Crystal record: YPt5As (P4/mmm)

The starting structure is a calculated one from the Open Quantum Materials Database.

The geometry is from r2SCAN (our DFT code, 500 eV cutoff) under symmetry constraints. Values from PBEsol (our DFT code) and the machine-learned potential MACE-MPA-0 follow a separate relaxation.

Computing times, on virtual CPUs of a shared AMD EPYC server
Method | k-points | One run
r2SCAN (our DFT code) | 9×9×5 | 45 s on 1 CPU
r2SCAN (VASP) | 9×9×5 | not given
PBEsol (our DFT code) | 9×9×5 | 24 s on 1 CPU
revTPSS (VASP) | 9×9×5 | not given
HSE06 (our DFT code) | 7×7×4 | 33 s on 4 CPUs
HISS (our DFT code) | 7×7×4 | 32 s on 4 CPUs
MACE-MPA-0 | n/a | under 1 s on 1 CPU
One run is the wall time to compute the 7-atom cell from scratch, at fixed geometry with those k-points, plus any analysis of its bands, orbitals and charges, which differs between methods.

The resistivity is only the part that phonons cause in a perfect, ordered crystal, by the Boltzmann equation with harmonic phonons and no thermal expansion. In tests, half of 74 compounds measured 1.1 to 2 times r2SCAN's value, or 1.2 to 2.1 times PBEsol's, in part from their defects. A quarter measured more, carbides often several times as much, and a few about a third less than was computed. Spin-orbit coupling is left out, and can matter with Pt: in tests with Ta, W, Re, Ir and Pt, leaving it out put the resistivity 4 to 36% low. The mean over directions is the inverse of the mean conductivity, and is near a polycrystal's value.

The crystal is tetragonal, P4/mmm (No. 123), with a = 4.077 Å, c = 7.168 Å. Its sites are As 1d (1/2, 1/2, 1/2); Y 1a (0, 0, 0); Pt 1c (1/2, 1/2, 0), 4i (0, 1/2, 0.290).

At 0 K, PBEsol finds no imaginary vibration in a supercell of 126 atoms.

Formation energy (eV/atom): r2SCAN gives −0.781, PBEsol gives −0.716, MACE-MPA-0 gives −0.709
Volume per atom (Å³): r2SCAN gives 17.02, PBEsol gives 16.68, MACE-MPA-0 gives 17.37
Resistivity from phonons at 300 K (mean over directions), in μΩ cm: PBEsol gives 20.1
Bulk modulus (GPa): PBEsol gives 200, MACE-MPA-0 gives 182

It has no band gap in r2SCAN. It has none in HSE06 or HISS either.